SrPd2Ga3 (P6/mmm)

The starting structure is a calculated one from the Alexandria database (agm002151226).

Method
The geometry is from r2SCAN (our DFT code, 500 eV cutoff) under symmetry constraints. Values from PBEsol (our DFT code) follow a separate relaxation.

Computing times, on virtual CPUs of a shared AMD EPYC server
Method | k-points | One run
r2SCAN (our DFT code) | 9×9×10 | 48 s on 1 CPU
PBEsol (our DFT code) | 9×9×10 | 26 s on 1 CPU
r2SCAN+rVV10 (VASP) | 9×9×10 | not given
HSE06 (our DFT code) | 7×7×8 | 36 s on 6 CPUs
HSEsol (our DFT code) | 7×7×8 | 33 s on 6 CPUs
One run is the wall time to compute the 6-atom cell from scratch, at fixed geometry with those k-points, plus any analysis of its bands, orbitals and charges, which differs between methods.

The plasma energy is the unscreened one, from the bands' slopes on the Fermi surface, which was sampled on a fine grid of its own, and not on the k-mesh. It is not the plasmon's energy, which is shifted by transitions between bands. Among metals that have been measured, Drude fits to optical data mostly come within 10% of such values for simple and noble metals. They are up to about 40% lower for transition metals and their compounds, and lower still for strongly correlated ones. The mean over directions is a root mean square. The resistivity is only the part that phonons cause in a perfect, ordered crystal, by the Boltzmann equation with harmonic phonons and no thermal expansion. In tests, half of 74 compounds measured 1.1 to 2 times r2SCAN's value, or 1.2 to 2.1 times PBEsol's, in part from their defects. A quarter measured more, carbides often several times as much, and a few about a third less than was computed. The mean over directions is the inverse of the mean conductivity, and is near a polycrystal's value.

Structure
The crystal is hexagonal (P6/mmm). Its primitive cell in POSCAR format:
SrPd2Ga3
1.0
5.5288 0 0
-2.7644 4.7881 0
0 0 4.2187
Ga Sr Pd
3 1 2
Direct
0.5 0 0.5
0.5 0.5 0.5
0 0.5 0.5
0 0 0
0.3333 0.6667 0
0.6667 0.3333 0

Stability
At 0 K, r2SCAN finds no imaginary vibration in a supercell of 72 atoms.

Properties
Property | r2SCAN | PBEsol
Formation energy (eV/atom) | −0.653 | −0.645
Volume per atom (Å³) | 18.61 | 18.24
Resistivity from phonons at 300 K (mean over directions), in μΩ cm | 27.4 | 26.4
Drude plasma energy (mean over directions), in eV | 5.68 | 5.63

It has no band gap in r2SCAN. It has none in HSE06 or HSEsol either.